Relaxed structures: Sb2Se2Te

One point defect at a time was put into strained Sb2Se2Te: Sb-on-Se antisite (6-fold site); Se vacancy (3-fold site); Te vacancy. The perfect cell has 35 atoms. Its lattice was held, and the atoms relaxed.

Sb2Se2Te (R3m), under +3% of biaxial strain in the (0001) plane, relaxed in PBE+D3(BJ) (VASP):
{"group": "R3m", "cell": {"a": 4.23, "c": 27.684}, "sites": [["Sb", "3a", 0, 0, 0.401], ["Sb", "3a", 0, 0, 0.6074], ["Se", "3a", 0, 0, 0.003], ["Se", "3a", 0, 0, 0.2211], ["Te", "3a", 0, 0, 0.7965]]}

A neutral Sb-on-Se antisite (6-fold site) in Sb2Se2Te (R3m), under +3% of biaxial strain in the (0001) plane, 35-atom cell, relaxed in PBE+D3(BJ) (VASP):
{"group": "R3", "cell": {"a": 11.192, "c": 27.684}, "sites": [["Sb", "3a", 0, 0, 0.3951], ["Sb", "3a", 0, 0, 0.5971], ["Sb", "3a", 0, 0, 0.996], ["Sb", "9b", 0.0457, 0.8079, 0.2659], ["Sb", "9b", 0.0493, 0.8099, 0.06], ["Sb", "9b", 0.1403, 0.4283, 0.3925], ["Sb", "9b", 0.1415, 0.4256, 0.5977], ["Se", "3a", 0, 0, 0.7788], ["Se", "9b", 0.0472, 0.8072, 0.6635], ["Se", "9b", 0.0595, 0.8214, 0.4475], ["Se", "9b", 0.1409, 0.4248, 0.9974], ["Se", "9b", 0.1424, 0.4291, 0.7793], ["Te", "3a", 0, 0, 0.2038], ["Te", "9b", 0.0486, 0.8091, 0.8697], ["Te", "9b", 0.1516, 0.4272, 0.2017]]}

A neutral Se vacancy (3-fold site) in Sb2Se2Te (R3m), under +3% of biaxial strain in the (0001) plane, 35-atom cell, relaxed in PBE+D3(BJ) (VASP):
{"group": "R3", "cell": {"a": 11.192, "c": 27.684}, "sites": [["Sb", "3a", 0, 0, 0.3923], ["Sb", "3a", 0, 0, 0.5988], ["Sb", "9b", 0.0445, 0.8068, 0.2667], ["Sb", "9b", 0.046, 0.8105, 0.0592], ["Sb", "9b", 0.1436, 0.4274, 0.5982], ["Sb", "9b", 0.1489, 0.4327, 0.3931], ["Se", "3a", 0, 0, 0.9965], ["Se", "9b", 0.0452, 0.8121, 0.6641], ["Se", "9b", 0.0489, 0.8105, 0.4445], ["Se", "9b", 0.1342, 0.4267, 0.9979], ["Se", "9b", 0.1421, 0.4306, 0.7779], ["Te", "3a", 0, 0, 0.206], ["Te", "9b", 0.0515, 0.8156, 0.8696], ["Te", "9b", 0.1435, 0.4278, 0.2037]]}

A neutral Te vacancy in Sb2Se2Te (R3m), under +3% of biaxial strain in the (0001) plane, 35-atom cell, relaxed in PBE+D3(BJ) (VASP):
{"group": "R3", "cell": {"a": 11.192, "c": 27.684}, "sites": [["Sb", "3a", 0, 0, 0.1697], ["Sb", "3a", 0, 0, 0.9653], ["Sb", "9b", 0.0459, 0.8106, 0.6314], ["Sb", "9b", 0.0464, 0.8236, 0.8376], ["Sb", "9b", 0.1413, 0.4291, 0.9632], ["Sb", "9b", 0.1436, 0.4293, 0.1694], ["Se", "3a", 0, 0, 0.3483], ["Se", "3a", 0, 0, 0.5691], ["Se", "9b", 0.035, 0.7964, 0.2326], ["Se", "9b", 0.0526, 0.81, 0.0169], ["Se", "9b", 0.1431, 0.4306, 0.569], ["Se", "9b", 0.1498, 0.4322, 0.3509], ["Te", "9b", 0.0487, 0.8074, 0.4427], ["Te", "9b", 0.1419, 0.4237, 0.7758]]}
